Relaxed structures: CaAgBi

One point defect at a time was put into CaAgBi: Ca vacancy; Ag vacancy; Cu interstitial. The perfect cell has 24 atoms. Its lattice was held, and the atoms relaxed.

CaAgBi (Cmc21), relaxed in r2SCAN:
{"group": "Cmc2_1", "cell": {"a": 4.85, "b": 8.401, "c": 7.834}, "sites": [["Ag", "4a", 0, 0.3332, 0.8171], ["Bi", "4a", 0, 0.3335, 0.2149], ["Ca", "4a", 0, 0, 0.4993]]}

A neutral Ca vacancy in CaAgBi (Cmc21), 24-atom cell, relaxed in r2SCAN:
23
Lattice="-4.8505 0 -7.8343 4.8505 0 -7.8343 4.8505 -8.4012 0" pbc="T T T"
Ca 0 -0.044 -11.819
Ca 2.392 -4.175 -11.723
Ag 2.447 -6.988 -10.357
Ag 7.253 -6.988 -10.357
Ag 4.85 -2.826 -10.334
Ag 0 -2.804 -10.235
Bi 0 -5.651 -9.471
Bi 4.85 -5.608 -9.505
Bi -2.457 -1.378 -9.504
Bi 2.457 -1.378 -9.504
Ca -2.41 -4.188 -7.807
Ca 2.41 -4.188 -7.807
Ca 0 -0.028 -7.81
Ag 0 -5.692 -6.463
Ag -2.52 -1.345 -6.486
Ag 2.52 -1.345 -6.486
Ag 4.85 -5.61 -6.346
Bi 2.436 -6.994 -5.596
Bi 7.265 -6.994 -5.596
Bi 0 -2.793 -5.635
Bi 4.85 -2.821 -5.622
Ca 2.459 -4.175 -3.888
Ca 4.85 -8.399 -3.807

A neutral Ca vacancy in CaAgBi (Cmc21), 24-atom cell, relaxed in PBEsol:
23
Lattice="-4.8088 0 -7.6738 4.8088 0 -7.6738 4.8088 -8.329 0" pbc="T T T"
Ca 0 -0.042 -11.576
Ca 2.366 -4.142 -11.487
Ag 2.428 -6.928 -10.146
Ag 7.189 -6.928 -10.146
Ag 4.809 -2.803 -10.131
Ag 0 -2.778 -10.016
Bi 0 -5.615 -9.272
Bi 4.809 -5.559 -9.317
Bi -2.449 -1.359 -9.3
Bi 2.449 -1.359 -9.3
Ca -2.389 -4.152 -7.66
Ca 2.389 -4.152 -7.66
Ca 0 -0.028 -7.663
Ag 0 -5.62 -6.305
Ag -2.475 -1.349 -6.321
Ag 2.475 -1.349 -6.321
Ag 4.809 -5.559 -6.222
Bi 2.41 -6.937 -5.5
Bi 7.208 -6.937 -5.5
Bi 0 -2.77 -5.52
Bi 4.809 -2.79 -5.512
Ca 2.443 -4.142 -3.813
Ca 4.809 -8.322 -3.741

A neutral Ag vacancy in CaAgBi (Cmc21), 24-atom cell, relaxed in r2SCAN:
23
Lattice="-4.8505 0 -7.8343 4.8505 0 -7.8343 4.8505 -8.4012 0" pbc="T T T"
Ca 2.401 -4.201 -11.725
Ca 0 -0.018 -11.735
Ag 4.85 -2.792 -10.377
Ag 2.454 -7.025 -10.343
Ag 7.247 -7.025 -10.343
Ag 0 -2.77 -10.294
Bi 0 -5.609 -9.667
Bi 4.85 -5.571 -9.489
Bi -2.451 -1.414 -9.488
Bi 2.451 -1.414 -9.488
Ca 4.85 -8.398 -7.795
Ca 0 -8.219 -7.761
Ca -2.257 -4.297 -7.743
Ca 2.257 -4.297 -7.743
Ag 4.85 -5.617 -6.377
Ag -2.412 -1.391 -6.378
Ag 2.412 -1.391 -6.378
Bi 2.354 -6.965 -5.652
Bi 7.347 -6.965 -5.652
Bi 0 -2.864 -5.634
Bi 4.85 -2.794 -5.635
Ca 4.85 -8.38 -3.999
Ca 2.45 -4.201 -3.891

A neutral Ag vacancy in CaAgBi (Cmc21), 24-atom cell, relaxed in PBEsol:
23
Lattice="-4.8088 0 -7.6738 4.8088 0 -7.6738 4.8088 -8.329 0" pbc="T T T"
Ca 2.374 -4.157 -11.487
Ca 0 -0.03 -11.49
Ag 4.809 -2.772 -10.156
Ag 2.431 -6.96 -10.13
Ag 7.186 -6.96 -10.13
Ag 0 -2.752 -10.063
Bi 0 -5.565 -9.468
Bi 4.809 -5.525 -9.296
Bi -2.432 -1.399 -9.295
Bi 2.432 -1.399 -9.295
Ca 4.809 -8.327 -7.639
Ca 0 -8.164 -7.612
Ca -2.253 -4.251 -7.599
Ca 2.253 -4.251 -7.599
Ag 4.809 -5.575 -6.232
Ag -2.387 -1.375 -6.232
Ag 2.387 -1.375 -6.232
Bi 2.323 -6.898 -5.54
Bi 7.294 -6.898 -5.54
Bi 0 -2.851 -5.527
Bi 4.809 -2.772 -5.533
Ca 4.809 -8.313 -3.919
Ca 2.435 -4.157 -3.813

A neutral Cu interstitial in CaAgBi (Cmc21), 24-atom cell, relaxed in r2SCAN:
25
Lattice="-4.8505 0 -7.8343 4.8505 0 -7.8343 4.8505 -8.4012 0" pbc="T T T"
Ca 2.425 -4.163 -11.822
Ca -0.01 -0.037 -11.817
Ag 0.043 -2.834 -10.251
Ag 4.807 -2.834 -10.251
Ag 2.425 -6.935 -10.069
Bi -2.425 -1.394 -9.865
Bi -0.126 -5.672 -9.73
Bi 4.976 -5.672 -9.73
Bi 2.425 -1.251 -9.739
Ag 7.276 -7.009 -8.241
Ca 2.425 -4.166 -7.986
Ca -2.425 -3.881 -7.876
Ca -4.588 -0.193 -7.86
Ca -0.263 -0.193 -7.86
Ag -0.112 -5.676 -6.634
Ag 4.963 -5.676 -6.634
Ag 2.425 -1.267 -6.551
Bi 2.425 -6.919 -5.762
Bi 0.055 -2.853 -5.785
Bi 4.796 -2.853 -5.785
Ag -2.425 -1.397 -5.802
Bi 7.276 -6.976 -5.425
Ca 2.425 -4.148 -4.001
Ca 0.01 -0.037 -3.983
Cu 2.425 -6.977 -3.003

A neutral Cu interstitial in CaAgBi (Cmc21), 24-atom cell, relaxed in PBEsol:
25
Lattice="-4.8088 0 -7.6738 4.8088 0 -7.6738 4.8088 -8.329 0" pbc="T T T"
Ca 2.404 -4.129 -11.571
Ca 0.007 -0.025 -11.577
Ag 0.035 -2.8 -10.089
Ag 4.774 -2.8 -10.089
Ag 2.404 -6.881 -9.835
Bi -2.404 -1.382 -9.667
Bi -0.124 -5.616 -9.533
Bi 4.933 -5.616 -9.533
Bi 2.404 -1.246 -9.535
Ag 7.213 -6.948 -8.065
Ca 2.404 -4.134 -7.817
Ca -2.404 -3.859 -7.715
Ca -4.564 -0.187 -7.705
Ca -0.245 -0.187 -7.705
Ag -0.12 -5.625 -6.478
Ag 4.929 -5.625 -6.478
Ag 2.404 -1.265 -6.398
Bi 2.404 -6.854 -5.675
Ag -2.404 -1.387 -5.712
Bi 0.055 -2.833 -5.642
Bi 4.754 -2.833 -5.642
Bi 7.213 -6.924 -5.282
Ca 2.404 -4.129 -3.919
Ca -0.007 -0.025 -3.903
Cu 2.404 -6.921 -2.955
